Relaxed structures from a DFT study of InAs (F-43m) with Se on 1.56% of the As sites (2.8×10²⁰ cm⁻³); periodic array of neutral dopants, at the undoped r2SCAN+rVV10 lattice

They can include metastable forms, forms that only their symmetry keeps from distorting, and reference structures, such as a clean host or a free molecule. Many lattices were held, and may come from another functional.

A doped cell (63 As, 64 In and 1 Se atoms), relaxed in r2SCAN on the undoped crystal's lattice:
128
Lattice="0 12.1647 12.1647 12.1647 0 12.1647 12.1647 12.1647 0" pbc="T T T"
In 3.039 3.039 0.019
In 6.083 6.083 0
In 9.123 9.123 0
In 12.167 12.167 0.019
As 1.521 1.521 1.531
As 4.564 4.564 1.522
As 7.603 7.603 1.521
As 10.642 10.642 1.522
In 6.081 3.04 3.043
In 3.04 6.081 3.043
In 9.123 6.083 3.041
In 6.083 9.123 3.041
In 12.165 9.125 3.043
In 9.125 12.165 3.043
In 15.209 12.162 3.047
In 12.162 15.209 3.047
As 4.561 1.522 4.563
As 1.522 4.561 4.563
As 7.602 4.564 4.56
As 4.564 7.602 4.56
As 10.642 7.604 4.56
As 7.604 10.642 4.56
As 13.684 10.645 4.563
As 10.645 13.684 4.563
In 9.104 3.039 6.085
In 6.081 6.081 6.083
In 12.167 6.101 6.085
In 3.039 9.104 6.085
In 9.125 9.125 6.083
In 15.209 9.13 6.079
In 6.101 12.167 6.085
In 12.166 12.166 6.084
In 18.241 12.162 6.079
In 9.13 15.209 6.079
In 15.204 15.204 6.084
In 12.162 18.241 6.079
As 7.592 1.521 7.603
As 4.561 4.561 7.601
As 10.638 4.568 7.585
As 1.521 7.592 7.603
As 7.603 7.603 7.6
As 13.685 7.613 7.603
As 4.568 10.638 7.585
As 10.645 10.645 7.601
As 16.726 10.645 7.604
As 7.613 13.685 7.603
As 13.685 13.685 7.603
As 10.645 16.726 7.604
In 9.119 6.087 9.129
In 15.203 6.101 9.121
In 6.087 9.119 9.129
In 12.162 9.13 9.126
In 18.245 9.125 9.123
In 9.13 12.162 9.126
In 15.204 12.166 9.122
In 21.269 12.167 9.121
In 6.101 15.203 9.121
In 12.166 15.204 9.122
In 18.241 15.209 9.126
In 9.125 18.245 9.123
In 15.209 18.241 9.126
In 12.167 21.269 9.121
In 12.101 3.105 9.187
In 3.105 12.101 9.187
As 10.638 1.503 10.65
As 7.602 4.561 10.644
As 13.703 4.568 10.65
As 4.561 7.602 10.644
As 10.645 7.604 10.644
As 16.728 7.604 10.646
As 1.503 10.638 10.65
As 7.604 10.645 10.644
As 13.687 10.645 10.643
As 19.766 10.642 10.646
As 4.568 13.703 10.65
As 10.645 13.687 10.643
As 16.726 13.684 10.643
As 7.604 16.728 10.646
As 13.684 16.726 10.643
As 10.642 19.766 10.646
In 6.084 6.084 12.166
In 12.16 6.087 12.169
In 9.122 9.122 12.166
In 15.205 9.125 12.163
In 6.087 12.16 12.169
In 12.162 12.162 12.159
In 18.245 12.165 12.163
In 9.125 15.205 12.163
In 15.209 15.209 12.159
In 21.283 15.211 12.169
In 12.165 18.245 12.163
In 15.211 21.283 12.169
As 10.645 4.561 13.686
As 7.603 7.603 13.685
As 13.688 7.603 13.685
As 4.561 10.645 13.686
As 10.645 10.645 13.684
As 16.728 10.642 13.684
As 7.603 13.688 13.685
As 13.685 13.685 13.675
As 19.768 13.682 13.685
As 10.642 16.728 13.684
As 16.726 16.726 13.684
As 13.682 19.768 13.685
In 9.122 6.084 15.205
In 6.084 9.122 15.205
In 12.16 9.119 15.201
In 9.119 12.16 15.201
In 15.203 12.167 15.187
In 12.167 15.203 15.187
In 18.252 15.211 15.201
In 15.211 18.252 15.201
As 10.645 7.602 16.727
As 7.602 10.645 16.727
As 13.703 10.638 16.721
As 10.638 13.703 16.721
As 16.732 13.668 16.721
As 13.668 16.732 16.721
As 19.769 16.726 16.727
As 16.726 19.769 16.727
In 12.101 12.101 18.183
In 15.27 15.27 18.183
In 18.252 18.252 18.242
In 21.283 21.283 18.242
As 10.638 10.638 19.785
Se 13.685 13.685 19.768
As 16.732 16.732 19.785
As 19.768 19.768 19.771
